Relaxed structures: La5CoAu2

Films of La5CoAu2 with (010) faces were cut to different thicknesses. Each has the bulk's composition, and bare surfaces. Indices refer to the conventional cell of the ordered crystal (Pbam). The in-plane lattice was held at the bulk's, and all atoms relaxed.

La5CoAu2 (Pbam), relaxed in r2SCAN+rVV10:
{"group": "Pbam", "cell": {"a": 8.955, "b": 12.726, "c": 3.996}, "sites": [["Au", "4h", 0.0703, 0.8238, 0.5], ["Co", "2c", 0, 0.5, 0], ["La", "2a", 0, 0, 0], ["La", "4g", 0.1518, 0.2929, 0], ["La", "4h", 0.1664, 0.5679, 0.5]]}

The (010) surface of La5CoAu2 (Pbam), 6.2 Å film, relaxed in r2SCAN:
8
Lattice="4.0132 0 0 0 9.0341 0 0 0 18.0962" pbc="T T F"
La 0 6.148 6.578
Au 2.007 8.404 6.965
La 2.007 3.07 8.011
La 0 0 9.048
Co 0 4.517 9.048
La 2.007 5.964 10.085
Au 2.007 0.63 11.131
La 0 2.886 11.519

The (010) surface of La5CoAu2 (Pbam), 6.2 Å film, relaxed in PBEsol:
8
Lattice="3.9713 0 0 0 8.9862 0 0 0 18.0962" pbc="T T F"
La 0 6.096 6.762
Au 1.986 8.365 6.985
La 1.986 2.94 8.061
La 0 0 9.048
Co 0 4.493 9.048
La 1.986 6.047 10.035
Au 1.986 0.621 11.111
La 0 2.89 11.334

The (010) surface of La5CoAu2 (Pbam), 6.2 Å film, relaxed in r2SCAN+rVV10:
8
Lattice="3.9961 0 0 0 8.9507 0 0 0 18.0962" pbc="T T F"
La 0 6.092 6.575
Au 1.998 8.348 6.966
La 1.998 3.032 8.005
La 0 0 9.048
Co 0 4.475 9.048
La 1.998 5.919 10.092
Au 1.998 0.602 11.13
La 0 2.859 11.521

The (010) surface of La5CoAu2 (Pbam), 12.4 Å film, relaxed in r2SCAN:
16
Lattice="4.0132 0 0 0 9.0341 0 0 0 24.2938" pbc="T T F"
La 0 6.194 6.426
Au 2.007 8.307 7.262
La 2.007 2.81 7.602
Co 0 4.331 8.536
La 0 0.217 9.356
La 2.007 5.88 9.556
La 0 3.19 11.361
Au 2.007 0.692 11.57
Au 2.007 5.209 12.724
La 0 7.707 12.933
La 2.007 1.362 14.738
La 0 4.734 14.938
Co 0 8.848 15.758
La 2.007 7.327 16.692
Au 2.007 3.79 17.032
La 0 1.677 17.868

The (010) surface of La5CoAu2 (Pbam), 12.4 Å film, relaxed in PBEsol:
16
Lattice="3.9713 0 0 0 8.9862 0 0 0 24.2938" pbc="T T F"
La 0 6.078 6.585
Au 1.986 8.202 7.356
La 1.986 2.779 7.742
Co 0 4.321 8.661
La 0 0.224 9.393
La 1.986 5.916 9.66
La 0 3.207 11.376
Au 1.986 0.725 11.569
Au 1.986 5.219 12.725
La 0 7.7 12.918
La 1.986 1.423 14.634
La 0 4.717 14.9
Co 0 8.814 15.633
La 1.986 7.272 16.551
Au 1.986 3.708 16.938
La 0 1.585 17.709

The (010) surface of La5CoAu2 (Pbam), 12.4 Å film, relaxed in r2SCAN+rVV10:
16
Lattice="3.9961 0 0 0 8.9507 0 0 0 24.2938" pbc="T T F"
La 0 6.138 6.439
Au 1.998 8.24 7.277
La 1.998 2.772 7.613
Co 0 4.287 8.561
La 0 0.215 9.369
La 1.998 5.835 9.575
La 0 3.159 11.365
Au 1.998 0.681 11.575
Au 1.998 5.156 12.719
La 0 7.635 12.929
La 1.998 1.36 14.718
La 0 4.691 14.925
Co 0 8.762 15.733
La 1.998 7.247 16.681
Au 1.998 3.765 17.017
La 0 1.663 17.855

The (010) surface of La5CoAu2 (Pbam), 18.6 Å film, relaxed in r2SCAN:
24
Lattice="4.0132 0 0 0 9.0341 0 0 0 30.4913" pbc="T T F"
La 0 6.225 6.278
Au 2.007 8.36 7.074
La 2.007 2.93 7.51
Co 0 4.427 8.465
La 0 0.314 9.125
La 2.007 5.971 9.428
Au 2.007 0.701 11.314
La 0 3.28 11.34
La 0 7.621 12.625
Au 2.007 5.153 12.942
La 2.007 1.507 14.366
Co 0 0 15.246
La 0 4.517 15.246
La 2.007 7.527 16.125
Au 2.007 3.881 17.55
La 0 1.413 17.867
La 0 5.754 19.152
Au 2.007 8.333 19.178
La 2.007 3.063 21.063
La 0 8.72 21.366
Co 0 4.607 22.026
La 2.007 6.104 22.981
Au 2.007 0.674 23.417
La 0 2.809 24.214

The (010) surface of La5CoAu2 (Pbam), 18.6 Å film, relaxed in PBEsol:
24
Lattice="3.9713 0 0 0 8.9862 0 0 0 30.4913" pbc="T T F"
La 0 6.101 6.568
Au 1.986 8.234 7.291
La 1.986 2.888 7.772
Co 0 4.402 8.713
La 0 0.299 9.284
La 1.986 5.995 9.671
Au 1.986 0.752 11.433
La 0 3.295 11.46
La 0 7.654 12.717
Au 1.986 5.191 13.003
La 1.986 1.564 14.394
Co 0 0 15.246
La 0 4.493 15.246
La 1.986 7.423 16.097
Au 1.986 3.795 17.489
La 0 1.333 17.775
La 0 5.691 19.031
Au 1.986 8.234 19.059
La 1.986 2.991 20.82
La 0 8.687 21.207
Co 0 4.584 21.778
La 1.986 6.098 22.719
Au 1.986 0.753 23.201
La 0 2.885 23.923

The (010) surface of La5CoAu2 (Pbam), 18.6 Å film, relaxed in r2SCAN+rVV10:
24
Lattice="3.9961 0 0 0 8.9507 0 0 0 30.4913" pbc="T T F"
La 0 6.17 6.322
Au 1.998 8.296 7.119
La 1.998 2.897 7.552
Co 0 4.387 8.522
La 0 0.317 9.165
La 1.998 5.931 9.483
Au 1.998 0.701 11.346
La 0 3.255 11.372
La 0 7.558 12.636
Au 1.998 5.116 12.958
La 1.998 1.512 14.378
Co 0 0 15.246
La 0 4.475 15.246
La 1.998 7.439 16.113
Au 1.998 3.835 17.533
La 0 1.392 17.856
La 0 5.696 19.12
Au 1.998 8.25 19.145
La 1.998 3.02 21.008
La 0 8.634 21.327
Co 0 4.564 21.969
La 1.998 6.054 22.939
Au 1.998 0.655 23.372
La 0 2.781 24.169
